Computed properties of TiRu2IrO8 (Cmm2)

The starting structure is that of RuO2 (P4_2/mnm), with 1/4 of the Ru replaced by Ti and 1/4 of the Ru replaced by Ir in one ordered arrangement.

Method
We optimised the atoms and lattice with plane-wave LDA in VASP, keeping the symmetry. For comparison we relaxed it with the machine-learned potential PET-OMat-S.

Computing times, on virtual CPUs of a shared server
Method | k-points | One run
LDA (VASP) | 7×7×5 | 2.7 min on 2 CPUs
revTPSS (VASP) | 7×7×5 | 5.8 min on 2 CPUs
PET-OMat-S | n/a | under 1 s on 1 CPU
One run is the wall time to compute the 12-atom cell from scratch, at fixed geometry with those k-points, plus any analysis of its bands, orbitals and charges, which differs between methods.

The density of states is a broadened average over interpolated bands, and can be 20% or more from the value at the Fermi level itself.

Structure
The crystal is orthorhombic (Cmm2). Its primitive cell in extended XYZ format, in Å:
12
Lattice="-3.1675 -3.1937 0 -3.1675 3.1937 0 0 0 -6.0677" pbc="T T T"
O -1.231 0 -4.541
O -5.104 0 -4.541
O -3.167 1.244 -6.044
O -3.167 -1.244 -6.044
O -1.253 0 -1.543
O -5.082 0 -1.543
O -3.167 1.274 -3.048
O -3.167 -1.274 -3.048
Ti -3.167 0 -4.523
Ru -3.167 0 -1.519
Ru 0 0 -3.03
Ir 0 0 -0.014

Stability
At 0 K, PET-OMat-S finds a vibration that is very soft or unstable.

Properties
Property | Method and value
Formation energy (eV/atom) | LDA gives −1.847
Volume per atom (Å³) | LDA gives 10.23, PET-OMat-S gives 10.79
Bulk modulus (GPa) | PET-OMat-S gives 239
Density of states within 0.4 eV of E_F (states/eV per atom) | LDA gives 0.55

It has no band gap in LDA, and the states at the Fermi level are mainly Ru d and O p.